ReCrO6 (P4/mbm)

ReCrO6 was modelled from WMoO6 (P4212; itself made from WO3 by substitution) by replacing W by Re, then replacing Mo by Cr.

The geometry is from LDA (420 eV cutoff) under symmetry constraints. Values from the machine-learned potential MACE-MPA-0 and r2SCAN+rVV10 follow a separate relaxation.

Computing times, on virtual CPUs of a shared Intel Xeon (Granite Rapids) server
Method | k-points | One run
LDA | 6×6×4 | 69 s on 1 CPU
r2SCAN+rVV10 | 6×6×4 | 53 s on 1 CPU
MACE-MPA-0 | n/a | under 1 s on 1 CPU
One run is the wall time to compute the 16-atom cell from scratch, at fixed geometry with those k-points, plus any analysis of its bands, orbitals and charges, which differs between methods.

A machine-learned potential finds that this structure, once disturbed, distorts and gains at least 127 meV per atom. The density of states is a broadened average over interpolated bands, and can be 20% or more from the value at the Fermi level itself. LDA: This metal's phonons change too much with the k-mesh or smearing to give. The properties listed below are for a state with no moment on Cr.

data_ReCrO6
_symmetry_space_group_name_H-M 'P4/mbm'
_symmetry_Int_Tables_number 127
_cell_length_a 5.038
_cell_length_b 5.038
_cell_length_c 7.298
_cell_angle_alpha 90
_cell_angle_beta 90
_cell_angle_gamma 90
loop_
_atom_site_label
_atom_site_fract_x
_atom_site_fract_y
_atom_site_fract_z
O1 0.3234 0.1766 0.5
O2 0.2603 0.2397 0
O3 0 0 0.2521
Cr1 0 0 0
Re1 0 0 0.5

Method | Formation energy (eV/atom) | Volume per atom (Å³) | Density of states within 0.4 eV of E_F (states/eV per atom)
LDA | −1.833 | 11.58 | 0.27
MACE-MPA-0 | n/a | 13.37 | n/a
r2SCAN+rVV10 | −1.595 | 11.73 | 0.24

It has no band gap in LDA, and the states at the Fermi level are mainly O p and Cr d.

At 0 K, LDA finds it unstable, with imaginary vibration at the zone centre (down to 417i cm⁻¹).